Cubic La6C2BiSb from first principles

This crystal was derived from La3CSb (Pm-3m) by replacing 50% of the Sb by Bi in an ordered pattern.

Structure relaxed by r2SCAN in our DFT code. Relaxed separately: the hybrid HSE06 (our DFT code) and PBEsol (our DFT code).

Computing times, on virtual CPUs of a shared AMD EPYC server
Method | k-points | One run
r2SCAN (our DFT code) | 6×6×6 | 44 s on 1 CPU
r2SCAN (VASP) | 6×6×6 | not given
PBEsol (our DFT code) | 6×6×6 | 22 s on 1 CPU
r2SCAN+SOC (our DFT code) | 6×6×6 | 63 s on 4 CPUs
HSE06 (our DFT code) | 6×6×6 | 44 s on 8 CPUs
One run is the wall time to compute the 10-atom cell from scratch, at fixed geometry with those k-points, plus any analysis of its bands, orbitals and charges, which differs between methods.

The formation energy's elemental references include diamond-cubic C. HSE06 tends to make a metal's bands too wide and its moments too large, so a GGA is often nearer to measurement. The density of states is a broadened average over interpolated bands, and can be 20% or more from the value at the Fermi level itself.

The crystal is cubic (Fm-3m). Its primitive cell in POSCAR format:
La6C2BiSb
1.0
5.2065 0 5.2065
0 5.2065 5.2065
-5.2065 0 5.2065
C Bi Sb La
2 1 1 6
Direct
0.25 0.5 0.75
0.75 0.5 0.25
0 0 0
0.5 0 0.5
0 0.5 0
0.5 0.5 0.5
0.5 0 0
0 0 0.5
0 0.5 0.5
0.5 0.5 0

Property | Method and value
Formation energy (eV/atom) | r2SCAN gives −0.704, HSE06 gives −0.644, PBEsol gives −0.549
Volume per atom (Å³) | r2SCAN gives 28.23, HSE06 gives 28.08, PBEsol gives 27.05
Bulk modulus (GPa) | r2SCAN gives 66, HSE06 gives 67, PBEsol gives 68
Density of states within 0.4 eV of E_F (states/eV per atom) | r2SCAN gives 0.69, HSE06 gives 0.58, PBEsol gives 0.74

It has no band gap in r2SCAN, and the states at the Fermi level are mainly La d. It has none in HSE06 either. r2SCAN in the program GPAW has no result, as it didn't converge within the allowed steps. PBEsol+D3(BJ) in the program GPAW has no result, as it didn't converge within the allowed steps.

At 0 K, PBEsol finds no imaginary vibration at the zone centre, though the machine-learned potential MACE-MPA-0 finds it unstable, with imaginary vibration at the zone centre (down to 46i cm⁻¹).